Computed properties of HfTaZr2Ti2C6 (C2)

HfTaZr2Ti2C6 was built from HfZrTiC3 (Imm2; itself made from HfC by substitution) by replacing 50% of the Hf by Ta in an ordered pattern.

How was it computed?
Quantum ESPRESSO relaxed the cell in PBE, with GBRV 1.5 ultrasoft PBE pseudopotentials, cutoffs of 50 Ry for the orbitals and 400 Ry for the density, and Gaussian smearing of 0.1 eV. A copy was also relaxed with the machine-learned potential PET-OMAD-S.

Computing times, on virtual CPUs of a shared server
Method | k-points | One run
PBE (Quantum ESPRESSO) | 7×7×6 | 4.2 min on 8 CPUs
PET-OMAD-S | n/a | under 1 s on 1 CPU
One run is the wall time to compute the 12-atom cell from scratch, at fixed geometry with those k-points, plus any analysis of its bands, orbitals and charges, which differs between methods.

The density of states is a broadened average over interpolated bands, and can be 20% or more from the value at the Fermi level itself. The formation energy's elemental references include diamond-cubic C.

Where are the atoms?
The crystal is monoclinic (C2). Its primitive cell in fractional coordinates:
a, b, c = 5.56, 5.56, 5.572 Å; α, β, γ = 99.66°, 80.34°, 60.11°
C 0.7618 0.2529 0.7531
C 0.2529 0.7618 0.2469
C 0.4079 0.9168 0.754
C 0.9168 0.4079 0.246
C 0.076 0.5853 0.7545
C 0.5853 0.076 0.2455
Ti 0.1662 0.1662 0.5
Ti 0.6671 0.6671 0
Zr 0.3335 0.3335 0
Zr 0.832 0.832 0.5
Ta 0.001 0.001 0
Hf 0.4996 0.4996 0.5

What is known of its stability?
At 0 K, PET-OMAD-S finds no imaginary vibration at the zone centre. Its PBE energy of mixing from HfZrTiC3 and TaZrTiC3 in the Imm2 structure is −11 meV/atom.

What does the calculation predict?
Property | Method and value
Formation energy (eV/atom) | PBE gives −0.873, PET-OMAD-S gives −0.910
Volume per atom (Å³) | PBE gives 11.72, PET-OMAD-S gives 11.40
Bulk modulus (GPa) | PET-OMAD-S gives 244
Density of states within 0.4 eV of E_F (states/eV per atom) | PBE gives 0.21

It has no band gap in PBE, and the states at the Fermi level are mainly C p and Ti d.